Relaxed structures from a DFT study of Cd on Si's site in GeSi (F-43m)

They can include metastable forms and reference structures, such as a clean host or a free molecule. Learned potentials proposed many of the starting structures, and made any amorphous part.

A periodic cell (CdGe64Si63, charge -1, atomic moments summing to 0.6 μB), relaxed in r2SCAN:
128
Lattice="-11.0936 0 11.0936 0 11.0936 11.0936 -11.0936 11.0936 0" pbc="T T T"
Ge -5.542 2.77 2.773
Ge -0.047 2.836 2.827
Ge -2.786 5.558 2.772
Ge -11.088 8.331 2.77
Ge -5.527 8.299 2.771
Ge -8.229 11.017 2.828
Ge -13.842 11.107 2.774
Si -4.16 4.16 4.165
Si -6.934 6.932 4.16
Si -9.687 9.703 4.165
Si -12.488 12.525 4.173
Ge -11.096 5.548 5.548
Ge -5.552 5.542 5.548
Ge -13.864 8.323 5.545
Ge -2.774 8.323 5.549
Ge -11.092 11.105 5.527
Ge 0 5.559 5.56
Ge -8.322 8.31 5.558
Ge -16.632 11.093 5.55
Ge -5.537 11.094 5.559
Ge -13.876 13.861 5.558
Si -6.935 4.155 6.941
Si -9.708 6.932 6.934
Si -4.162 6.93 6.935
Si -12.474 9.716 6.924
Si -6.935 9.706 6.936
Si -15.25 12.489 6.93
Si -9.704 12.479 6.926
Si -12.484 15.253 6.936
Ge -11.094 2.771 8.331
Ge -13.866 5.547 8.322
Ge -8.325 5.553 8.316
Ge -16.643 8.322 8.323
Ge -11.097 8.321 8.316
Ge -5.548 8.319 8.322
Ge -19.415 11.092 8.332
Ge -13.871 11.095 8.313
Ge -8.322 11.095 8.322
Ge -2.785 11.096 8.311
Ge -16.623 13.857 8.305
Ge -11.091 13.864 8.317
Ge -13.867 16.637 8.326
Ge -11.089 19.392 8.302
Si -9.7 4.168 9.708
Si -12.477 6.932 9.712
Si -6.936 6.932 9.709
Si -15.256 9.712 9.71
Si -9.709 9.706 9.706
Si -4.16 9.706 9.71
Si -18.005 12.494 9.689
Si -12.484 12.48 9.703
Si -6.93 12.482 9.704
Si -15.258 15.248 9.709
Si -9.705 15.254 9.704
Si -12.478 18.025 9.71
Ge -8.234 2.835 11.009
Ge -0.054 11.015 11.003
Ge -13.846 2.776 11.106
Ge -16.635 5.547 11.093
Ge -11.1 5.537 11.107
Ge -19.414 8.327 11.095
Ge -13.873 8.318 11.094
Ge -8.321 8.322 11.095
Ge -16.651 11.091 11.1
Ge -11.096 11.094 11.093
Ge -5.547 11.096 11.095
Ge -13.869 13.863 11.098
Ge -8.319 13.867 11.093
Ge -16.636 16.645 11.097
Ge -11.09 16.638 11.097
Ge -13.875 19.404 11.098
Si -12.493 4.176 12.524
Si -15.251 6.928 12.487
Si -9.706 6.931 12.481
Si -18.004 9.678 12.503
Si -12.483 9.704 12.48
Si -6.93 9.706 12.482
Cd -20.812 12.477 12.491
Si -15.261 12.478 12.483
Si -9.706 12.479 12.481
Si -4.151 12.478 12.479
Si -18.026 15.261 12.474
Si -12.483 15.254 12.482
Si -6.929 15.252 12.48
Si -15.254 18.025 12.479
Si -9.704 18.03 12.481
Si -12.483 20.797 12.462
Ge -11.094 8.32 13.868
Ge -13.867 11.094 13.867
Ge -8.318 11.095 13.87
Ge -16.65 13.864 13.868
Ge -11.094 13.866 13.868
Ge -19.424 16.63 13.875
Ge -13.869 16.644 13.87
Ge -8.321 16.636 13.866
Ge -16.635 19.414 13.871
Si -12.475 18.032 15.249
Si -15.241 20.81 15.247
Si -12.484 6.935 15.257
Si -15.255 9.706 15.254
Si -9.705 9.705 15.257
Si -18.017 12.462 15.268
Si -12.483 12.482 15.257
Si -6.928 12.479 15.258
Si -20.84 15.272 15.271
Si -15.256 15.251 15.252
Si -9.707 15.252 15.257
Si -18.029 18.024 15.252
Ge -11.093 11.096 16.641
Ge -19.423 13.87 16.622
Ge -13.87 13.87 16.646
Ge -8.322 13.863 16.643
Ge -16.639 16.64 16.642
Ge -19.412 19.411 16.645
Si -12.479 9.707 18.03
Si -15.254 12.478 18.028
Si -9.707 12.478 18.036
Si -18.033 15.249 18.021
Si -12.477 15.251 18.031
Si -20.807 18.023 18.024
Si -15.253 18.03 18.029
Si -18.029 20.805 18.029
Ge -16.637 13.872 19.412
Ge -19.413 16.644 19.409
Si -12.492 12.462 20.791
Si -15.245 15.247 20.808
Si -18.03 18.026 20.805
Si -20.82 20.773 20.777

A periodic cell (CdGe27Si26, charge +2), relaxed in HSE06:
54
Lattice="-8.3202 0 8.3202 0 8.3202 8.3202 -8.3202 8.3202 0" pbc="T T T"
Ge -5.551 5.547 0.016
Ge -8.296 5.547 2.77
Ge -2.786 5.545 2.793
Ge -0.188 2.952 2.948
Ge -5.41 8.266 2.918
Si -4.176 4.138 4.144
Si -6.922 6.921 4.172
Si -9.726 9.617 4.189
Ge -2.772 2.805 5.545
Ge -5.527 5.541 5.541
Ge -2.778 8.286 5.541
Ge -0.024 5.542 5.55
Ge -8.294 8.296 5.576
Ge -5.529 11.067 5.582
Si -6.982 4.163 6.894
Si -9.708 6.918 6.932
Si -4.167 6.923 6.939
Si -12.452 9.616 6.907
Si -6.926 9.697 6.951
Si -9.682 12.45 6.952
Ge -5.374 2.951 8.123
Ge -0.174 8.249 8.133
Ge -8.317 5.549 8.322
Ge -2.762 5.542 8.292
Ge -11.066 8.3 8.344
Ge -5.548 8.3 8.325
Ge -8.302 11.073 8.337
Ge -2.809 11.076 8.307
Si -9.742 4.162 9.655
Si -12.474 6.926 9.709
Si -6.933 6.922 9.706
Cd -15.257 9.627 9.708
Si -9.688 9.697 9.713
Si -4.175 9.698 9.7
Si -6.929 12.477 9.707
Si -9.708 15.241 9.728
Si -12.453 12.467 9.763
Ge -5.551 5.548 11.09
Ge -8.314 8.301 11.089
Ge -2.801 8.305 11.076
Ge -11.057 11.068 11.11
Ge -5.556 11.076 11.08
Si -9.7 6.924 12.47
Si -12.437 9.711 12.52
Si -6.937 9.699 12.461
Si -15.199 12.468 12.511
Si -9.702 12.5 12.471
Si -12.475 15.233 12.48
Ge -5.562 8.302 13.831
Ge -8.331 11.076 13.827
Ge -11.091 13.858 13.867
Si -9.763 9.729 15.194
Si -15.235 15.238 15.243
Si -12.486 12.499 15.256

A periodic cell (CdGe27Si26, charge +1, net moment 1 μB), relaxed in HSE06:
54
Lattice="-8.3202 0 8.3202 0 8.3202 8.3202 -8.3202 8.3202 0" pbc="T T T"
Ge -5.546 5.551 0.006
Ge -8.304 5.55 2.77
Ge -2.785 5.552 2.78
Ge -0.137 2.961 2.896
Ge -5.456 8.277 2.866
Si -4.172 4.146 4.142
Si -6.908 6.921 4.161
Si -9.702 9.646 4.158
Ge -2.771 2.798 5.541
Ge -5.534 5.551 5.531
Ge -2.775 8.311 5.538
Ge -0.013 5.55 5.551
Ge -8.291 8.304 5.554
Ge -5.529 11.073 5.558
Si -6.968 4.184 6.887
Si -9.71 6.937 6.924
Si -4.158 6.928 6.927
Si -12.476 9.647 6.929
Si -6.924 9.703 6.938
Si -9.688 12.462 6.945
Ge -5.422 2.961 8.171
Ge -0.117 8.262 8.188
Ge -8.319 5.563 8.313
Ge -2.759 5.552 8.3
Ge -11.082 8.306 8.342
Ge -5.541 8.308 8.316
Ge -8.305 11.079 8.329
Ge -2.787 11.079 8.302
Si -9.742 4.182 9.663
Si -12.477 6.923 9.722
Si -6.931 6.934 9.702
Cd -15.255 9.672 9.698
Si -9.696 9.704 9.709
Si -4.165 9.705 9.696
Si -12.447 12.49 9.742
Si -6.93 12.482 9.704
Si -9.706 15.238 9.705
Ge -5.543 5.561 11.09
Ge -8.318 8.309 11.091
Ge -2.784 8.31 11.07
Ge -11.077 11.072 11.105
Ge -5.553 11.08 11.079
Si -9.707 6.928 12.475
Si -12.455 9.688 12.499
Si -6.937 9.705 12.467
Si -15.213 12.492 12.509
Si -9.703 12.491 12.471
Si -12.471 15.251 12.482
Ge -5.563 8.309 13.847
Ge -8.331 11.08 13.845
Ge -11.089 13.862 13.864
Si -9.741 9.703 15.211
Si -15.253 15.236 15.242
Si -12.482 12.49 15.251

A periodic cell (CdGe27Si26), relaxed in HSE06:
54
Lattice="-8.3202 0 8.3202 0 8.3202 8.3202 -8.3202 8.3202 0" pbc="T T T"
Ge -5.547 5.549 0.002
Ge -8.314 5.55 2.77
Ge -2.786 5.55 2.774
Ge -5.489 8.275 2.836
Si -4.169 4.147 4.147
Si -9.672 9.67 4.131
Si -6.9 6.914 4.158
Ge -2.772 2.782 5.544
Ge -5.542 5.55 5.531
Ge -8.291 8.307 5.542
Ge -5.528 11.075 5.546
Ge -8.324 13.871 5.559
Si -6.958 4.193 6.894
Si -9.715 6.949 6.923
Si -4.151 6.927 6.923
Si -6.923 9.705 6.934
Si -9.695 12.464 6.943
Si -12.508 9.67 6.963
Ge -5.466 2.974 8.238
Ge -8.324 5.571 8.312
Ge -11.098 8.308 8.347
Ge -5.538 8.31 8.315
Ge -0.055 8.275 8.254
Ge -8.309 11.078 8.328
Ge -11.077 13.872 8.313
Si -9.737 4.19 9.678
Si -12.482 6.917 9.736
Si -6.93 6.939 9.706
Cd -15.252 9.693 9.703
Si -9.705 9.707 9.714
Si -4.156 9.706 9.698
Si -12.442 12.513 9.736
Si -6.931 12.48 9.706
Si -9.702 15.233 9.677
Ge -5.535 5.574 11.103
Ge -8.323 8.31 11.098
Ge -2.762 8.309 11.067
Ge -11.094 11.075 11.109
Ge -5.553 11.077 11.084
Ge -8.393 2.973 11.177
Si -9.714 6.927 12.485
Si -12.47 9.667 12.489
Si -6.939 9.706 12.479
Si -15.221 12.514 12.519
Si -9.701 12.479 12.478
Si -12.464 15.27 12.492
Ge -11.093 8.33 13.864
Ge -5.57 8.308 13.872
Ge -8.332 11.074 13.87
Ge -11.089 13.859 13.867
Si -9.714 9.665 15.241
Si -12.478 12.479 15.258
Si -15.282 15.231 15.251
Ge -11.085 11.073 16.625

A periodic cell (CdGe27Si26, charge -1, net moment 1 μB), relaxed in HSE06:
54
Lattice="-8.3202 0 8.3202 0 8.3202 8.3202 -8.3202 8.3202 0" pbc="T T T"
Ge -0.062 2.903 2.842
Ge -8.318 5.554 2.773
Ge -5.493 8.269 2.828
Si -4.162 4.166 4.154
Si -6.899 6.925 4.16
Si -9.696 9.704 4.152
Ge -2.772 2.772 5.544
Ge -5.553 5.551 5.537
Ge -8.304 8.309 5.537
Si -6.929 4.184 6.91
Si -9.707 6.941 6.93
Si -4.15 6.934 6.922
Si -12.485 9.703 6.94
Si -6.93 9.71 6.93
Si -9.702 12.483 6.935
Ge -5.475 2.904 8.25
Ge -8.318 5.547 8.319
Ge -13.864 5.554 8.319
Ge -11.1 8.309 8.333
Ge -5.54 8.314 8.315
Ge -0.05 8.266 8.262
Ge -8.316 11.089 8.322
Ge -11.084 13.871 8.324
Si -9.725 4.184 9.708
Si -12.478 6.926 9.738
Si -6.93 6.938 9.707
Cd -15.252 9.703 9.703
Si -9.707 9.709 9.708
Si -4.154 9.709 9.704
Si -12.455 12.506 9.707
Si -6.931 12.488 9.706
Si -9.707 15.243 9.674
Ge -11.1 5.552 11.084
Ge -8.322 8.314 11.098
Ge -11.103 11.08 11.1
Ge -5.546 11.088 11.09
Ge -13.861 13.87 11.096
Ge -11.08 16.63 11.08
Si -9.715 6.934 12.487
Si -12.476 9.67 12.482
Si -6.932 9.709 12.482
Si -15.251 12.506 12.504
Si -9.699 12.474 12.478
Si -12.472 15.261 12.485
Ge -11.093 8.339 13.865
Ge -13.858 11.08 13.855
Ge -8.322 11.078 13.88
Ge -16.633 13.871 13.873
Ge -11.089 13.856 13.868
Ge -13.877 16.629 13.875
Si -9.706 9.669 15.25
Si -15.283 15.242 15.248
Si -12.48 12.474 15.258
Ge -11.076 11.078 16.635

A periodic cell (CdGe27Si26, charge -2), relaxed in HSE06:
54
Lattice="-8.3202 0 8.3202 0 8.3202 8.3202 -8.3202 8.3202 0" pbc="T T T"
Ge -5.542 2.777 2.775
Ge -0.051 2.813 2.829
Ge -8.322 5.562 2.776
Ge -11.078 8.315 2.777
Ge -5.502 8.271 2.816
Si -4.157 4.183 4.16
Si -6.898 6.94 4.162
Si -9.718 9.744 4.173
Ge -5.566 5.555 5.541
Ge -8.321 8.315 5.532
Ge -11.091 11.09 5.543
Ge -8.31 2.766 5.573
Ge -13.86 8.316 5.559
Si -6.889 4.165 6.932
Si -9.695 6.929 6.941
Si -4.152 6.942 6.923
Si -12.461 9.744 6.915
Si -6.935 9.712 6.926
Si -9.707 12.501 6.929
Ge -11.066 2.767 8.327
Ge -5.482 2.816 8.26
Ge -8.31 5.516 8.326
Ge -13.862 5.562 8.317
Ge -11.104 8.315 8.316
Ge -5.544 8.319 8.319
Ge -0.043 8.265 8.275
Ge -8.32 11.099 8.318
Ge -11.089 13.875 8.336
Si -9.704 4.166 9.748
Si -12.474 6.939 9.74
Si -6.931 6.93 9.707
Cd -15.248 9.718 9.7
Si -9.711 9.712 9.703
Si -4.151 9.711 9.71
Si -12.474 12.49 9.667
Si -6.932 12.496 9.707
Si -9.711 15.256 9.673
Ge -11.095 5.555 11.072
Ge -8.318 8.319 11.094
Ge -11.113 11.089 11.088
Ge -13.869 13.839 11.088
Si -9.714 6.942 12.487
Si -12.485 9.675 12.474
Si -6.928 9.712 12.487
Si -15.291 12.488 12.482
Si -9.698 12.469 12.478
Si -12.483 15.249 12.475
Ge -13.871 11.089 13.844
Ge -11.093 8.35 13.865
Ge -16.619 13.874 13.869
Ge -11.089 13.854 13.869
Si -15.284 15.257 15.247
Si -9.699 9.672 15.259
Si -12.481 12.469 15.26

A periodic cell (CdGe27Si26, charge +2), relaxed in DD-RSH-CAM:
54
Lattice="-8.3202 0 8.3202 0 8.3202 8.3202 -8.3202 8.3202 0" pbc="T T T"
Ge -5.551 5.547 0.017
Ge -8.295 5.547 2.77
Ge -2.786 5.546 2.791
Ge -5.409 8.266 2.919
Ge -0.19 2.952 2.95
Si -4.176 4.138 4.144
Si -6.921 6.921 4.171
Si -9.727 9.618 4.19
Ge -2.771 2.804 5.545
Ge -5.529 5.54 5.541
Ge -2.778 8.284 5.541
Ge -0.021 5.541 5.551
Ge -8.294 8.296 5.576
Ge -5.528 11.068 5.583
Si -6.983 4.161 6.895
Si -9.708 6.918 6.933
Si -4.167 6.921 6.94
Si -12.451 9.617 6.907
Si -6.926 9.696 6.951
Si -9.682 12.451 6.952
Ge -5.371 2.951 8.123
Ge -0.176 8.245 8.13
Ge -8.317 5.549 8.322
Ge -2.761 5.542 8.294
Ge -11.066 8.3 8.344
Ge -5.548 8.3 8.325
Ge -8.302 11.073 8.337
Ge -2.81 11.076 8.307
Si -9.741 4.161 9.655
Si -12.474 6.926 9.709
Si -6.933 6.921 9.706
Cd -15.26 9.639 9.704
Si -9.688 9.697 9.713
Si -4.175 9.697 9.7
Si -6.93 12.476 9.707
Si -9.707 15.24 9.728
Si -12.452 12.466 9.763
Ge -5.551 5.547 11.09
Ge -8.314 8.3 11.089
Ge -2.801 8.305 11.076
Ge -11.056 11.069 11.11
Ge -5.555 11.076 11.081
Si -9.699 6.922 12.47
Si -12.436 9.713 12.521
Si -6.937 9.699 12.461
Si -15.199 12.467 12.511
Si -9.702 12.502 12.472
Si -12.476 15.233 12.479
Ge -5.562 8.302 13.832
Ge -8.331 11.077 13.826
Ge -11.091 13.86 13.867
Si -9.765 9.731 15.193
Si -15.235 15.237 15.243
Si -12.485 12.5 15.256

A periodic cell (CdGe27Si26, charge +1, net moment 1 μB), relaxed in DD-RSH-CAM:
54
Lattice="-8.3202 0 8.3202 0 8.3202 8.3202 -8.3202 8.3202 0" pbc="T T T"
Ge -5.546 5.551 0.007
Ge -8.304 5.55 2.771
Ge -2.786 5.552 2.779
Ge -0.141 2.963 2.901
Ge -5.456 8.277 2.865
Si -4.171 4.146 4.143
Si -6.908 6.921 4.161
Si -9.703 9.646 4.16
Ge -2.771 2.796 5.541
Ge -5.534 5.551 5.53
Ge -2.776 8.311 5.538
Ge -0.012 5.549 5.551
Ge -8.291 8.304 5.554
Ge -5.529 11.073 5.558
Si -6.968 4.183 6.887
Si -9.71 6.937 6.924
Si -4.158 6.926 6.927
Si -12.475 9.647 6.928
Si -6.924 9.703 6.938
Si -9.689 12.461 6.945
Ge -5.417 2.963 8.168
Ge -0.119 8.259 8.187
Ge -8.32 5.563 8.313
Ge -2.759 5.551 8.301
Ge -11.082 8.306 8.342
Ge -5.541 8.308 8.316
Ge -8.305 11.079 8.329
Ge -2.787 11.079 8.302
Si -9.742 4.182 9.663
Si -12.477 6.923 9.722
Si -6.931 6.933 9.702
Cd -15.258 9.685 9.695
Si -9.696 9.704 9.709
Si -4.165 9.705 9.696
Si -12.446 12.49 9.743
Si -6.93 12.482 9.704
Si -9.707 15.237 9.705
Ge -5.543 5.561 11.09
Ge -8.318 8.308 11.091
Ge -2.784 8.31 11.07
Ge -11.077 11.072 11.106
Ge -5.553 11.08 11.079
Si -9.706 6.927 12.475
Si -12.455 9.688 12.499
Si -6.937 9.705 12.467
Si -15.212 12.492 12.51
Si -9.703 12.491 12.471
Si -12.471 15.252 12.481
Ge -5.563 8.309 13.848
Ge -8.331 11.08 13.845
Ge -11.09 13.863 13.864
Si -9.741 9.703 15.211
Si -15.254 15.234 15.242
Si -12.482 12.491 15.251

A periodic cell (CdGe27Si26), relaxed in DD-RSH-CAM:
54
Lattice="-8.3202 0 8.3202 0 8.3202 8.3202 -8.3202 8.3202 0" pbc="T T T"
Ge -5.547 5.55 0.002
Ge -8.314 5.55 2.771
Ge -2.787 5.55 2.774
Ge -5.49 8.275 2.835
Si -4.168 4.145 4.147
Si -9.674 9.67 4.133
Si -6.9 6.914 4.158
Ge -2.772 2.778 5.544
Ge -5.542 5.55 5.531
Ge -8.291 8.306 5.542
Ge -5.528 11.074 5.546
Ge -8.324 13.87 5.559
Si -6.959 4.193 6.893
Si -9.715 6.95 6.923
Si -4.151 6.926 6.923
Si -6.923 9.705 6.934
Si -9.696 12.462 6.942
Si -12.506 9.67 6.96
Ge -5.458 2.977 8.23
Ge -8.325 5.571 8.312
Ge -11.098 8.308 8.347
Ge -5.537 8.31 8.314
Ge -0.054 8.274 8.255
Ge -8.309 11.078 8.328
Ge -11.076 13.871 8.313
Si -9.738 4.19 9.678
Si -12.481 6.916 9.736
Si -6.93 6.938 9.706
Cd -15.252 9.707 9.703
Si -9.704 9.706 9.714
Si -4.156 9.705 9.698
Si -12.441 12.513 9.737
Si -6.931 12.481 9.706
Si -9.703 15.232 9.677
Ge -5.534 5.575 11.103
Ge -8.323 8.31 11.098
Ge -2.762 8.309 11.067
Ge -11.094 11.074 11.109
Ge -5.553 11.077 11.084
Ge -8.4 2.975 11.184
Si -9.715 6.926 12.485
Si -12.47 9.666 12.489
Si -6.939 9.705 12.479
Si -15.22 12.514 12.52
Si -9.701 12.478 12.478
Si -12.464 15.271 12.493
Ge -11.093 8.331 13.864
Ge -5.57 8.308 13.873
Ge -8.332 11.073 13.87
Ge -11.09 13.859 13.867
Si -9.713 9.665 15.241
Si -12.478 12.479 15.258
Si -15.282 15.23 15.251
Ge -11.084 11.072 16.625

A periodic cell (CdGe27Si26, charge -1, net moment 1 μB), relaxed in DD-RSH-CAM:
54
Lattice="-8.3202 0 8.3202 0 8.3202 8.3202 -8.3202 8.3202 0" pbc="T T T"
Ge -0.069 2.905 2.849
Ge -8.318 5.554 2.774
Ge -5.492 8.268 2.828
Si -4.162 4.166 4.155
Si -6.9 6.925 4.16
Si -9.698 9.703 4.155
Ge -2.773 2.771 5.544
Ge -5.553 5.552 5.536
Ge -8.304 8.309 5.538
Si -6.93 4.184 6.91
Si -9.707 6.94 6.931
Si -4.15 6.934 6.921
Si -12.483 9.702 6.937
Si -6.929 9.71 6.931
Si -9.702 12.483 6.935
Ge -5.468 2.906 8.244
Ge -8.318 5.547 8.319
Ge -13.864 5.554 8.319
Ge -11.1 8.309 8.333
Ge -5.539 8.314 8.315
Ge -0.051 8.264 8.261
Ge -8.315 11.089 8.322
Ge -11.083 13.872 8.324
Si -9.726 4.184 9.707
Si -12.478 6.926 9.737
Si -6.93 6.939 9.707
Cd -15.252 9.712 9.703
Si -9.707 9.709 9.708
Si -4.154 9.709 9.704
Si -12.454 12.507 9.708
Si -6.931 12.489 9.706
Si -9.708 15.242 9.675
Ge -11.101 5.552 11.083
Ge -8.322 8.313 11.098
Ge -11.103 11.079 11.1
Ge -5.547 11.088 11.09
Ge -13.861 13.87 11.096
Ge -11.081 16.63 11.08
Si -9.715 6.934 12.488
Si -12.476 9.671 12.482
Si -6.932 9.709 12.482
Si -15.25 12.507 12.505
Si -9.699 12.473 12.478
Si -12.471 15.261 12.485
Ge -11.093 8.34 13.865
Ge -13.858 11.079 13.855
Ge -8.322 11.077 13.881
Ge -16.633 13.871 13.873
Ge -11.089 13.855 13.868
Ge -13.877 16.629 13.875
Si -9.706 9.668 15.25
Si -15.282 15.241 15.248
Si -12.479 12.473 15.258
Ge -11.076 11.078 16.635

A periodic cell (CdGe27Si26, charge -2), relaxed in DD-RSH-CAM:
54
Lattice="-8.3202 0 8.3202 0 8.3202 8.3202 -8.3202 8.3202 0" pbc="T T T"
Ge -5.543 2.777 2.775
Ge -0.055 2.816 2.834
Ge -8.322 5.561 2.777
Ge -11.079 8.314 2.777
Ge -5.5 8.268 2.819
Si -4.157 4.185 4.16
Si -6.899 6.94 4.163
Si -9.72 9.741 4.175
Ge -2.77 2.771 5.542
Ge -5.567 5.556 5.54
Ge -8.322 8.314 5.534
Ge -8.31 2.765 5.573
Ge -13.86 8.314 5.558
Si -6.89 4.167 6.931
Si -9.695 6.928 6.942
Si -4.152 6.942 6.921
Si -12.458 9.741 6.912
Si -6.935 9.713 6.926
Si -9.707 12.502 6.93
Ge -11.065 2.766 8.327
Ge -5.475 2.82 8.254
Ge -8.309 5.515 8.327
Ge -13.861 5.561 8.317
Ge -11.103 8.314 8.316
Ge -5.543 8.319 8.318
Ge -0.046 8.261 8.272
Ge -8.32 11.099 8.318
Ge -11.089 13.875 8.337
Si -9.705 4.168 9.747
Si -12.474 6.939 9.739
Si -6.931 6.932 9.707
Cd -15.248 9.721 9.698
Si -9.711 9.713 9.703
Si -4.151 9.712 9.709
Si -12.473 12.492 9.669
Si -6.932 12.497 9.707
Si -9.713 15.255 9.675
Ge -11.096 5.556 11.071
Ge -8.319 8.319 11.095
Ge -11.114 11.089 11.088
Ge -13.87 13.839 11.088
Si -9.715 6.942 12.488
Si -12.484 9.676 12.474
Si -6.928 9.712 12.487
Si -15.289 12.49 12.483
Si -9.697 12.468 12.478
Si -12.483 15.248 12.475
Ge -13.87 11.089 13.844
Ge -11.093 8.351 13.865
Ge -16.619 13.874 13.869
Ge -11.089 13.853 13.869
Si -15.283 15.257 15.246
Si -9.699 9.673 15.259
Si -12.481 12.468 15.26
